Na2PdPtP2S8 (Fmmm)

Na2PdPtP2S8 was derived from NaPdPS4 (I4/mcm) by replacing 50% of the Pd by Pt in an ordered pattern.

We optimised the atoms and lattice with plane-wave r2SCAN in our DFT code, keeping the symmetry. For comparison we relaxed it with the hybrid HSE06 (our DFT code) and PBEsol (our DFT code).

Computing times, on virtual CPUs of a shared AMD EPYC server
Method | k-points | One run
r2SCAN (our DFT code) | 5×5×5 | 1.7 min on 1 CPU
PBEsol (our DFT code) | 5×5×5 | 56 s on 1 CPU
SCAN+rVV10 (VASP) | 5×5×5 | not given
r2SCAN+D3(BJ)-ATM (our DFT code) | 5×5×5 | 57 s on 1 CPU
HSE06 (our DFT code) | 2×2×2 | 52 s on 1 CPU
HSE12 (VASP) | 2×2×2 | not given
One run is the wall time to compute the 14-atom cell from scratch, at fixed geometry with those k-points, plus any analysis of its bands, orbitals and charges, which differs between methods. Semilocal runs correct the energies, forces and stresses of HSE06 (our DFT code) and HSE12 (VASP) for a coarse k-mesh, and a single run's time leaves them out.

Spin-orbit coupling is left out of the properties listed below, though the crystal holds Pt. The formation energy's elemental references include orthorhombic P and the S8 molecule. The HSE06 k-mesh is coarse, which can put its gap about 0.05 eV off.

{"space_group": "Fmmm (No. 69)", "abc_angstrom": [10.351, 10.393, 12.403], "angles": [90, 90, 90], "sites": [["Na", "8f", 0.25, 0.25, 0.25], ["P", "8i", 0, 0, 0.2515], ["S", "16n", 0.149, 0, 0.1409], ["S", "16m", 0, 0.3501, 0.141], ["Pt", "4a", 0, 0, 0], ["Pd", "4b", 0, 0, 0.5]]}

Na has 8 S at 3.10 to 3.11 Å; P has 4 S at 2.05 to 2.06 Å; Pd has 4 S at 2.34 Å.

At 0 K, r2SCAN finds no imaginary vibration at the zone centre.

Property | Method and value
Band gap (eV) | r2SCAN gives 1.20, HSE06 gives 2.17, PBEsol gives 0.96
Formation energy (eV/atom) | r2SCAN gives −0.695, HSE06 gives −0.700, PBEsol gives −0.591
Volume per atom (Å³) | r2SCAN gives 23.83, HSE06 gives 24.53, PBEsol gives 23.11
Mean static permittivity | r2SCAN gives 7.8
Bulk modulus (GPa) | HSE06 gives 21, PBEsol gives 23
Harmonic-mean electron mass (m_e) | r2SCAN gives 0.536, HSE06 gives 0.546, PBEsol gives 0.517

In r2SCAN the gap is indirect; the valence edge is mainly S p and Pt d; the conduction edge is mainly S p and Pd d.